Relaxed structures: Sr2Ti2As2OF2

Films of Sr2Ti2As2OF2 with (100) faces were cut to different thicknesses. Each has the bulk's composition, and bare surfaces. The in-plane lattice was held at the bulk's, and all atoms relaxed.

Sr2Ti2As2OF2 (I4/mmm), relaxed in r2SCAN:
{"group": "I4/mmm", "cell": {"a": 4.035, "c": 19.543}, "sites": [["As", "4e", 0, 0, 0.4082], ["F", "4d", 0, 0.5, 0.25], ["O", "2a", 0, 0, 0], ["Sr", "4e", 0, 0, 0.1772], ["Ti", "4c", 0, 0.5, 0]]}

Sr2Ti2As2OF2 (I4/mmm), relaxed in r2SCAN+SOC:
{"group": "I4/mmm", "cell": {"a": 4.035, "c": 19.544}, "sites": [["As", "4e", 0, 0, 0.4082], ["F", "4d", 0, 0.5, 0.25], ["O", "2a", 0, 0, 0], ["Sr", "4e", 0, 0, 0.1772], ["Ti", "4c", 0, 0.5, 0]]}

The (100) surface of Sr2Ti2As2OF2 (I4/mmm), 4.0 Å film, relaxed in r2SCAN:
18
Lattice="19.5437 0 0 0 4.035 0 0 0 15.0022" pbc="T T F"
Ti 0 0 5.308
As 1.727 2.018 5.317
As 17.816 2.018 5.317
F 5.668 0 6.804
F 13.876 0 6.804
Sr 3.276 0 7.099
Sr 16.268 0 7.099
Ti 0 2.018 7.106
O 0 0 7.401
O 9.772 2.018 7.601
Ti 9.772 0 7.896
Sr 6.496 2.018 7.904
Sr 13.048 2.018 7.904
F 4.104 2.018 8.198
F 15.44 2.018 8.198
As 8.045 0 9.685
As 11.499 0 9.685
Ti 9.772 2.018 9.694

The (100) surface of Sr2Ti2As2OF2 (I4/mmm), 4.0 Å film, relaxed in PBEsol:
18
Lattice="19.3349 0 0 0 4.0044 0 0 0 15.0022" pbc="T T F"
Ti 0 0 5.325
As 1.717 2.002 5.326
As 17.618 2.002 5.326
F 5.616 0 6.799
F 13.719 0 6.799
Sr 3.241 0 7.097
Sr 16.094 0 7.097
Ti 0 2.002 7.114
O 0 0 7.388
O 9.667 2.002 7.614
Ti 9.667 0 7.888
Sr 6.426 2.002 7.905
Sr 12.909 2.002 7.905
F 4.052 2.002 8.203
F 15.283 2.002 8.203
As 7.95 0 9.676
As 11.385 0 9.676
Ti 9.667 2.002 9.677

The (100) surface of Sr2Ti2As2OF2 (I4/mmm), 6.0 Å film, relaxed in r2SCAN:
27
Lattice="19.5437 0 0 0 4.035 0 0 0 17.0045" pbc="T T F"
F 5.145 0 6.369
F 14.399 0 6.369
As 1.729 2.018 6.502
O 9.772 2.018 6.462
As 17.814 2.018 6.502
Ti 0 0 6.56
Sr 6.274 2.018 6.594
Sr 13.269 2.018 6.594
Ti 9.772 0 6.783
O 0 0 8.502
Sr 3.376 0 8.502
As 7.896 0 8.502
As 11.648 0 8.502
Sr 16.168 0 8.502
Ti 0 2.018 8.502
F 4.879 2.018 8.502
Ti 9.772 2.018 8.502
F 14.665 2.018 8.502
Ti 9.772 0 10.222
Ti 0 0 10.444
Sr 6.274 2.018 10.411
Sr 13.269 2.018 10.411
As 1.729 2.018 10.502
O 9.772 2.018 10.542
As 17.814 2.018 10.502
F 5.145 0 10.636
F 14.399 0 10.636

The (100) surface of Sr2Ti2As2OF2 (I4/mmm), 6.0 Å film, relaxed in PBEsol:
27
Lattice="19.3349 0 0 0 4.0044 0 0 0 17.0045" pbc="T T F"
F 5.106 0 6.354
F 14.229 0 6.354
As 1.73 2.002 6.523
O 9.667 2.002 6.465
As 17.604 2.002 6.523
Ti 0 0 6.578
Sr 6.229 2.002 6.596
Sr 13.105 2.002 6.596
Ti 9.667 0 6.778
O 0 0 8.502
Sr 3.349 0 8.502
As 7.812 0 8.502
As 11.523 0 8.502
Sr 15.986 0 8.502
Ti 0 2.002 8.502
F 4.845 2.002 8.502
Ti 9.667 2.002 8.502
F 14.49 2.002 8.502
Ti 9.667 0 10.226
Ti 0 0 10.426
Sr 6.229 2.002 10.409
Sr 13.105 2.002 10.409
As 1.73 2.002 10.482
O 9.667 2.002 10.539
As 17.604 2.002 10.482
F 5.106 0 10.65
F 14.229 0 10.65

The (100) surface of Sr2Ti2As2OF2 (I4/mmm), 8.0 Å film, relaxed in r2SCAN:
36
Lattice="19.5437 0 0 0 4.035 0 0 0 19.0067" pbc="T T F"
F 5.198 0 6.34
F 14.346 0 6.34
O 9.772 2.018 6.422
Ti 0 0 6.598
As 1.717 2.018 6.554
As 17.826 2.018 6.554
Sr 6.372 2.018 6.685
Sr 13.172 2.018 6.685
Ti 9.772 0 6.811
Sr 3.491 0 8.28
Sr 16.053 0 8.28
O 0 0 8.523
As 7.927 0 8.492
As 11.617 0 8.492
Ti 0 2.018 8.529
F 4.924 2.018 8.519
Ti 9.772 2.018 8.52
F 14.62 2.018 8.519
Ti 0 0 10.487
F 4.848 0 10.488
Ti 9.772 0 10.477
F 14.696 0 10.488
As 1.845 2.018 10.515
O 9.772 2.018 10.484
As 17.699 2.018 10.515
Sr 6.281 2.018 10.726
Sr 13.263 2.018 10.726
Ti 0 2.018 12.196
Sr 3.4 0 12.322
Sr 16.144 0 12.322
Ti 9.772 2.018 12.408
As 8.054 0 12.453
As 11.489 0 12.453
O 0 0 12.584
F 4.574 2.018 12.666
F 14.97 2.018 12.666

The (100) surface of Sr2Ti2As2OF2 (I4/mmm), 8.0 Å film, relaxed in PBEsol:
36
Lattice="19.3349 0 0 0 4.0044 0 0 0 19.0067" pbc="T T F"
F 5.172 0 6.343
F 14.163 0 6.343
O 9.667 2.002 6.471
Ti 0 0 6.587
As 1.715 2.002 6.553
As 17.62 2.002 6.553
Sr 6.333 2.002 6.709
Sr 13.002 2.002 6.709
Ti 9.667 0 6.845
Sr 3.456 0 8.272
Sr 15.879 0 8.272
O 0 0 8.5
As 7.838 0 8.534
As 11.497 0 8.534
Ti 0 2.002 8.511
F 4.881 2.002 8.518
F 14.454 2.002 8.518
Ti 9.667 2.002 8.56
Ti 0 0 10.446
F 4.786 0 10.488
Ti 9.667 0 10.496
F 14.549 0 10.488
As 1.83 2.002 10.473
O 9.667 2.002 10.507
As 17.505 2.002 10.473
Sr 6.212 2.002 10.735
Sr 13.123 2.002 10.735
Ti 0 2.002 12.162
Sr 3.334 0 12.298
Sr 16.001 0 12.298
Ti 9.667 2.002 12.42
O 0 0 12.536
As 7.952 0 12.454
As 11.383 0 12.454
F 4.495 2.002 12.664
F 14.84 2.002 12.664

The (100) surface of Sr2Ti2As2OF2 (I4/mmm), 8.0 Å film, relaxed in r2SCAN+SOC:
36
Lattice="19.5423 0 0 0 4.0352 0 0 0 19.0067" pbc="T T F"
F 5.186 0 6.339
F 14.356 0 6.339
O 9.771 2.018 6.408
Ti 0 0 6.612
As 1.716 2.018 6.565
As 17.827 2.018 6.565
Sr 6.36 2.018 6.678
Sr 13.182 2.018 6.678
Ti 9.771 0 6.796
Sr 3.487 0 8.287
Sr 16.055 0 8.287
O 0 0 8.537
As 7.926 0 8.477
As 11.616 0 8.477
Ti 0 2.018 8.545
F 4.921 2.018 8.52
Ti 9.771 2.018 8.503
F 14.621 2.018 8.52
Ti 0 0 10.504
F 4.85 0 10.487
Ti 9.771 0 10.462
F 14.693 0 10.487
As 1.845 2.018 10.529
O 9.771 2.018 10.469
As 17.697 2.018 10.529
Sr 6.284 2.018 10.72
Sr 13.258 2.018 10.72
Ti 0 2.018 12.21
Sr 3.411 0 12.328
Sr 16.131 0 12.328
As 8.056 0 12.442
As 11.487 0 12.442
Ti 9.771 2.018 12.394
O 0 0 12.598
F 4.585 2.018 12.668
F 14.957 2.018 12.668
